Relaxed structures: YCo2BGe

The outermost plane of Co on both faces of a (100) film of YCo2BGe was replaced by Ni, Cu or Pt. The film has 20 atoms in its cell. They relaxed, at the in-plane lattice that an earlier step gave it.

A (100) film of YCo2BGe, about 7 Å thick (on the ordered crystal's own axes), relaxed in PBEsol:
20
Lattice="9.5466 0 0 0 3.701 0 0 0 18.5514" pbc="T T F"
Ge 1.22 1.851 6.342
Y 4.37 1.851 6.488
Co 7.741 0 6.553
B 8.564 1.851 6.735
Co 2.477 0 6.807
Ge 6.028 0 8.091
Co 7.396 1.851 8.266
Y 0.101 0 8.42
B 3.435 0 8.48
Co 2.584 1.851 8.486
Co 7.357 0 10.066
Y 4.874 1.851 10.131
B 8.208 1.851 10.071
Co 2.622 0 10.285
Ge 1.254 1.851 10.461
Co 7.251 1.851 11.744
B 3.791 0 11.816
Co 2.968 1.851 11.998
Y 9.143 0 12.063
Ge 5.994 0 12.209

A (100) film of YCo2BGe, about 7 Å thick (on the ordered crystal's own axes), relaxed in r2SCAN:
20
Lattice="9.5466 0 0 0 3.701 0 0 0 18.5514" pbc="T T F"
Ge 1.229 1.851 6.303
Co 7.78 0 6.501
Y 4.341 1.851 6.452
B 8.598 1.851 6.699
Co 2.461 0 6.794
Ge 6.068 0 8.027
Co 7.417 1.851 8.222
Y 0.111 0 8.443
B 3.352 0 8.491
Co 2.557 1.851 8.497
Co 7.33 0 10.055
Y 4.884 1.851 10.108
B 8.125 1.851 10.061
Co 2.643 0 10.33
Ge 1.295 1.851 10.525
Co 7.234 1.851 11.757
B 3.825 0 11.852
Y 9.115 0 12.099
Co 3.007 1.851 12.05
Ge 6.003 0 12.249

A (100) film of YCo2BGe, about 7 Å thick (on the ordered crystal's own axes), with Ni for the outermost Co, relaxed in PBEsol:
20
Lattice="9.5466 0 0 0 3.701 0 0 0 18.8653" pbc="T T F"
Ge 1.228 1.851 6.52
Ni 7.751 0 6.715
Y 4.354 1.851 6.668
B 8.597 1.851 6.9
Co 2.474 0 6.99
Ge 5.988 0 8.243
Co 7.39 1.851 8.377
Y 0.124 0 8.584
B 3.433 0 8.677
Co 2.576 1.851 8.678
Co 7.349 0 10.187
B 8.206 1.851 10.189
Y 4.897 1.851 10.281
Co 2.617 0 10.489
Ge 1.215 1.851 10.622
Co 7.248 1.851 11.875
B 3.824 0 11.965
Y 9.127 0 12.197
Ni 2.977 1.851 12.15
Ge 6.001 0 12.345

A (100) film of YCo2BGe, about 7 Å thick (on the ordered crystal's own axes), with Ni for the outermost Co, relaxed in r2SCAN:
20
Lattice="9.5466 0 0 0 3.701 0 0 0 18.8653" pbc="T T F"
Ge 1.232 1.851 6.478
Y 4.334 1.851 6.635
Ni 7.793 0 6.664
B 8.627 1.851 6.867
Co 2.456 0 6.976
Ge 6.027 0 8.181
Co 7.412 1.851 8.333
Y 0.131 0 8.608
B 3.353 0 8.685
Co 2.549 1.851 8.685
Co 7.323 0 10.18
B 8.127 1.851 10.181
Y 4.904 1.851 10.257
Co 2.638 0 10.532
Ge 1.253 1.851 10.684
Co 7.23 1.851 11.889
B 3.854 0 11.999
Y 9.107 0 12.231
Ni 3.019 1.851 12.201
Ge 6.006 0 12.388

A (100) film of YCo2BGe, about 7 Å thick (on the ordered crystal's own axes), with Cu for the outermost Co, relaxed in PBEsol:
20
Lattice="9.5466 0 0 0 3.701 0 0 0 18.8653" pbc="T T F"
Ge 1.26 1.851 6.533
Cu 7.752 0 6.661
Y 4.31 1.851 6.681
B 8.674 1.851 6.91
Co 2.467 0 7.042
Ge 5.934 0 8.221
Co 7.382 1.851 8.308
Y 0.146 0 8.586
B 3.418 0 8.738
Co 2.572 1.851 8.742
Co 7.345 0 10.123
B 8.191 1.851 10.128
Y 4.919 1.851 10.279
Co 2.609 0 10.557
Ge 1.16 1.851 10.644
Co 7.24 1.851 11.823
B 3.901 0 11.955
Y 9.083 0 12.185
Cu 2.978 1.851 12.205
Ge 6.034 0 12.332

A (100) film of YCo2BGe, about 7 Å thick (on the ordered crystal's own axes), with Cu for the outermost Co, relaxed in r2SCAN:
20
Lattice="9.5466 0 0 0 3.701 0 0 0 18.8653" pbc="T T F"
Ge 1.268 1.851 6.494
Cu 7.774 0 6.61
Y 4.296 1.851 6.648
B 8.701 1.851 6.876
Co 2.452 0 7.033
Ge 5.96 0 8.172
Co 7.406 1.851 8.262
Y 0.148 0 8.605
B 3.354 0 8.746
Co 2.554 1.851 8.754
Co 7.327 0 10.111
B 8.128 1.851 10.119
Y 4.922 1.851 10.261
Co 2.632 0 10.604
Ge 1.187 1.851 10.694
Co 7.225 1.851 11.832
B 3.928 0 11.989
Y 9.07 0 12.217
Cu 3 1.851 12.255
Ge 6.041 0 12.371

A (100) film of YCo2BGe, about 7 Å thick (on the ordered crystal's own axes), with Pt for the outermost Co, relaxed in PBEsol:
20
Lattice="9.5466 0 0 0 3.701 0 0 0 18.8653" pbc="T T F"
Pt 7.542 0 6.531
Ge 1.296 1.851 6.489
Y 4.463 1.851 6.644
B 8.532 1.851 6.751
Co 2.54 0 6.981
Ge 5.926 0 8.413
Co 7.38 1.851 8.403
Y 0.098 0 8.468
Co 2.621 1.851 8.645
B 3.518 0 8.67
Co 7.394 0 10.22
B 8.291 1.851 10.195
Y 4.871 1.851 10.397
Co 2.607 0 10.462
Ge 1.152 1.851 10.452
Co 7.313 1.851 11.884
B 3.759 0 12.115
Y 9.236 0 12.221
Pt 2.768 1.851 12.334
Ge 6.069 0 12.376

A (100) film of YCo2BGe, about 7 Å thick (on the ordered crystal's own axes), with Pt for the outermost Co, relaxed in r2SCAN:
20
Lattice="9.5466 0 0 0 3.701 0 0 0 18.8653" pbc="T T F"
Ge 1.318 1.851 6.449
Pt 7.542 0 6.491
Y 4.455 1.851 6.598
B 8.535 1.851 6.708
Co 2.541 0 6.962
Ge 5.943 0 8.392
Co 7.388 1.851 8.375
Y 0.104 0 8.463
Co 2.61 1.851 8.645
B 3.479 0 8.671
Co 7.384 0 10.221
B 8.252 1.851 10.194
Y 4.877 1.851 10.402
Co 2.615 0 10.49
Ge 1.169 1.851 10.474
Co 7.315 1.851 11.903
B 3.762 0 12.157
Y 9.228 0 12.267
Ge 6.091 0 12.416
Pt 2.769 1.851 12.374
